Relaxed structures: Ti3VO8

Hydrostatic pressure was applied to Ti3VO8. The atoms and the lattice relaxed at each pressure.

Ti3VO8 (P-4m2), at 2.5 GPa, spin-polarized, relaxed in PBE (Quantum ESPRESSO):
{"group": "P-4m2", "cell": {"a": 3.773, "c": 9.521}, "sites": [["O", "2e", 0, 0, 0.2902], ["O", "2f", 0.5, 0.5, 0.2039], ["O", "2g", 0, 0.5, 0.0348], ["O", "2g", 0, 0.5, 0.4561], ["Ti", "1d", 0, 0, 0.5], ["Ti", "2g", 0, 0.5, 0.2465], ["V", "1b", 0.5, 0.5, 0]]}

Ti3VO8 (P-4m2), at 5 GPa, spin-polarized, relaxed in PBE (Quantum ESPRESSO):
{"group": "P-4m2", "cell": {"a": 3.766, "c": 9.422}, "sites": [["O", "2e", 0, 0, 0.2889], ["O", "2f", 0.5, 0.5, 0.2053], ["O", "2g", 0, 0.5, 0.033], ["O", "2g", 0, 0.5, 0.4573], ["Ti", "1d", 0, 0, 0.5], ["Ti", "2g", 0, 0.5, 0.2464], ["V", "1b", 0.5, 0.5, 0]]}

Ti3VO8 (P-4m2), at 7.5 GPa, spin-polarized, relaxed in PBE (Quantum ESPRESSO):
{"group": "P-4m2", "cell": {"a": 3.76, "c": 9.32}, "sites": [["O", "2e", 0, 0, 0.2875], ["O", "2f", 0.5, 0.5, 0.2068], ["O", "2g", 0, 0.5, 0.0312], ["O", "2g", 0, 0.5, 0.4585], ["Ti", "1d", 0, 0, 0.5], ["Ti", "2g", 0, 0.5, 0.2463], ["V", "1b", 0.5, 0.5, 0]]}
